Tetragonal Pd16SbPI2 from first principles

This crystal was built from Pd8PI (P-4; itself made from Pd4Se by substitution) by replacing 50% of the P by Sb in an ordered pattern.

How was it computed?
The geometry is from PBE (VASP, 450 eV cutoff) under symmetry constraints. Values from the machine-learned potential MACE-MPA-0 follow a separate relaxation.

Computing times, on virtual CPUs of a shared server
Method | k-points | One run
PBE (VASP) | 5×5×5 | 2.1 min on 6 CPUs
MACE-MPA-0 | n/a | under 1 s on 1 CPU
One run is the wall time to compute the 20-atom cell from scratch, at fixed geometry with those k-points, plus any analysis of its bands, orbitals and charges, which differs between methods.

The density of states is a broadened average over interpolated bands, and can be 20% or more from the value at the Fermi level itself. The formation energy's elemental references include the I2 molecule and orthorhombic P. The k-mesh alone can make changes of about 3% in the density of states, so its trend here is hardly resolved.

What does the calculation predict?
Formation energy (eV/atom): PBE gives −0.113, MACE-MPA-0 gives −0.127
Volume per atom (Å³): PBE gives 17.17, MACE-MPA-0 gives 17.24
Bulk modulus (GPa): MACE-MPA-0 gives 110
Density of states within 0.4 eV of E_F (states/eV per atom): PBE gives 0.55

It has no band gap in PBE, and the states at the Fermi level are mainly Pd d.

What is known of its stability?
At 0 K, MACE-MPA-0 finds no imaginary vibration at the zone centre. Its PBE energy of mixing from Pd8PI and Pd8SbI in the P-4 structure is +6 meV/atom.

Where are the atoms?
Tetragonal, I-4 (No. 82), with a = 7.644 Å, c = 11.754 Å
Sb 2d (1/2, 0, 1/4)
P 2c (0, 1/2, 1/4)
Pd 8g (0.686, 0.085, 0.0748), 8g (0.070, 0.320, 0.4128), 8g (0.433, 0.317, 0.1872), 8g (0.083, 0.221, 0.1788)
I 2a (0, 0, 0), 2b (0, 0, 1/2)